Relaxed structures: Zn2SSe

One point defect at a time was put into Zn2SSe: S-on-Zn antisite (site 5 of 6); Se vacancy (site 2 of 3). The perfect cell has 36 atoms. Its lattice was held, and the atoms relaxed.

A neutral S-on-Zn antisite (site 5 of 6) in Zn2SSe (P3m1), 36-atom cell, relaxed in PBEsol (GPAW):
{"group": "P31m", "cell": {"a": 6.722, "c": 19.067}, "sites": [["S", "1a", 0, 0, 0.544], ["S", "1a", 0, 0, 0.8767], ["S", "2b", "1/3", "2/3", 0.8762], ["S", "3c", 0, 0.351, 0.5472], ["S", "3c", 0, 0.6667, 0.0347], ["Se", "1a", 0, 0, 0.3777], ["Se", "2b", "1/3", "2/3", 0.3712], ["Se", "3c", 0, 0.335, 0.2007], ["Se", "3c", 0, 0.6705, 0.7132], ["Zn", "1a", 0, 0, 0.9988], ["Zn", "2b", "1/3", "2/3", 0.4959], ["Zn", "2b", "1/3", "2/3", 0.9986], ["Zn", "3c", 0, 0.3193, 0.3277], ["Zn", "3c", 0, 0.3384, 0.6691], ["Zn", "3c", 0, 0.6672, 0.841], ["Zn", "3c", 0, 0.6682, 0.1561]]}

A neutral Se vacancy (site 2 of 3) in Zn2SSe (P3m1), 36-atom cell, relaxed in PBEsol (GPAW):
{"group": "P31m", "cell": {"a": 6.722, "c": 19.067}, "sites": [["S", "1a", 0, 0, 0.0348], ["S", "2b", "1/3", "2/3", 0.0349], ["S", "3c", 0, 0.335, 0.8726], ["S", "3c", 0, 0.6715, 0.5478], ["Se", "2b", "1/3", "2/3", 0.7047], ["Se", "3c", 0, 0.3345, 0.3797], ["Se", "3c", 0, 0.6668, 0.2044], ["Zn", "1a", 0, 0, 0.1577], ["Zn", "1a", 0, 0, 0.8478], ["Zn", "2b", "1/3", "2/3", 0.1577], ["Zn", "2b", "1/3", "2/3", 0.8302], ["Zn", "3c", 0, 0.3339, 0.9964], ["Zn", "3c", 0, 0.3345, 0.5095], ["Zn", "3c", 0, 0.6675, 0.3332], ["Zn", "3c", 0, 0.7395, 0.6707]]}
